Tetragonal BaFeCoAs2 from first principles

The starting structure is that of BaFe2As2 (I4/mmm), with 1/2 of the Fe replaced by Co in one ordered arrangement.

The geometry is from PBE (GPAW, 650 eV cutoff) under symmetry constraints. Values from the machine-learned potential MACE-MPA-0 follow a separate relaxation.

Computing times, on virtual CPUs of a shared server
Method | k-points | One run
PBE (GPAW) | 10×10×10 | 2.9 min on 4 CPUs
MACE-MPA-0 | n/a | under 1 s on 1 CPU
One run is the wall time to compute the 5-atom cell from scratch, at fixed geometry with those k-points, plus any analysis of its bands, orbitals and charges, which differs between methods.

The density of states is a broadened average over interpolated bands, and can be 20% or more from the value at the Fermi level itself. The properties listed below are for a state with no moment on Co or Fe.

The crystal is tetragonal (I-4m2). Its primitive cell in fractional coordinates:
a, b, c = 3.925, 3.925, 7.018 Å; α, β, γ = 106.24°, 106.24°, 90°
Fe 0.25 0.75 0.5
Co 0.75 0.25 0.5
As 0.6525 0.6525 0.305
As 0.3475 0.3475 0.695
Ba 0 0 0

Property | PBE | MACE-MPA-0
Formation energy (eV/atom) | −0.580 | −0.580
Volume per atom (Å³) | 19.86 | 19.77
Bulk modulus (GPa) | n/a | 88
Density of states at E_F (states/eV per atom) | 0.57 | n/a

It has no band gap in PBE, and the states at the Fermi level are mainly Fe d and Co d.

At 0 K, MACE-MPA-0 finds no imaginary vibration in a supercell of 40 atoms.